Relaxed structures: In4GaAlN3As3

Hydrostatic pressure was applied to In4GaAlN3As3. The atoms and the lattice relaxed at each pressure.

In4GaAlN3As3 (Cm), at 5 GPa, relaxed in r2SCAN (VASP):
{"group": "Cm", "cell": {"a": 6.412, "b": 11.075, "c": 6.274, "beta": 90.35}, "sites": [["Al", "2a", 0.499, 0.5, 0.4479], ["As", "2a", 0.4754, 0.5, 0.8332], ["As", "4b", 0.0097, 0.344, 0.8786], ["Ga", "2a", 0.1839, 0.5, 0.0553], ["In", "4b", 0.0016, 0.3339, 0.4635], ["In", "4b", 0.1581, 0.1588, 0.0454], ["N", "2a", 0.2037, 0.5, 0.3623], ["N", "4b", 0.1496, 0.149, 0.3881]]}

In4GaAlN3As3 (Cm), at 5 GPa, relaxed in PBEsol (VASP):
{"group": "Cm", "cell": {"a": 6.366, "b": 10.978, "c": 6.3, "beta": 90.44}, "sites": [["Al", "2a", 0.4994, 0.5, 0.5539], ["As", "2a", 0.028, 0, 0.1678], ["As", "4b", 0.4909, 0.1551, 0.1245], ["Ga", "2a", 0.3169, 0, 0.9387], ["In", "4b", 0.3425, 0.341, 0.9524], ["In", "4b", 0.4976, 0.1663, 0.5384], ["N", "2a", 0.2966, 0, 0.6355], ["N", "4b", 0.3486, 0.3502, 0.6117]]}

In4GaAlN3As3 (Cm), at 10 GPa, relaxed in r2SCAN (VASP):
{"group": "Cm", "cell": {"a": 6.315, "b": 10.892, "c": 6.209, "beta": 90.56}, "sites": [["Al", "2a", 0.001, 0, 0.4483], ["As", "2a", 0.4722, 0.5, 0.8304], ["As", "4b", 0.0075, 0.3441, 0.8764], ["Ga", "2a", 0.1826, 0.5, 0.0562], ["In", "4b", 0.004, 0.3341, 0.4631], ["In", "4b", 0.1565, 0.1585, 0.0464], ["N", "2a", 0.2044, 0.5, 0.3637], ["N", "4b", 0.152, 0.1495, 0.3898]]}

In4GaAlN3As3 (Cm), at 10 GPa, relaxed in PBEsol (VASP):
{"group": "Cm", "cell": {"a": 6.274, "b": 10.773, "c": 6.236, "beta": 91.06}, "sites": [["Al", "2a", 0.0062, 0, 0.4468], ["As", "2a", 0.4638, 0.5, 0.8277], ["As", "4b", 0.0024, 0.3452, 0.8734], ["Ga", "2a", 0.1802, 0.5, 0.0622], ["In", "4b", 0.0086, 0.3338, 0.4618], ["In", "4b", 0.1529, 0.1584, 0.0485], ["N", "2a", 0.2073, 0.5, 0.3656], ["N", "4b", 0.1573, 0.1502, 0.39]]}

In4GaAlN3As3 (Cm), at 15 GPa, relaxed in r2SCAN (VASP) (doubtful: the cell's symmetry or starting geometry may have kept it from a lower structure):
{"group": "Cm", "cell": {"a": 5.813, "b": 10.139, "c": 6.777, "beta": 102.8}, "sites": [["Al", "2a", 0.4325, 0.5, 0.5394], ["As", "2a", 0.1227, 0, 0.2544], ["As", "4b", 0.0912, 0.3337, 0.1378], ["Ga", "2a", 0.3622, 0, 0.9556], ["In", "4b", 0.3877, 0.3488, 0.9189], ["In", "4b", 0.4022, 0.1608, 0.5044], ["N", "2a", 0.2512, 0, 0.6775], ["N", "4b", 0.2847, 0.3478, 0.6005]]}

In4GaAlN3As3 (Cm), at 15 GPa, relaxed in PBEsol (VASP):
{"group": "Cm", "cell": {"a": 5.711, "b": 10.018, "c": 6.846, "beta": 103.49}, "sites": [["Al", "2a", 0.428, 0.5, 0.5367], ["As", "2a", 0.1173, 0, 0.2494], ["As", "4b", 0.1028, 0.3376, 0.149], ["Ga", "2a", 0.3576, 0, 0.9513], ["In", "4b", 0.3892, 0.3437, 0.9157], ["In", "4b", 0.3971, 0.1605, 0.5027], ["N", "2a", 0.2545, 0, 0.6742], ["N", "4b", 0.2823, 0.3464, 0.6018]]}
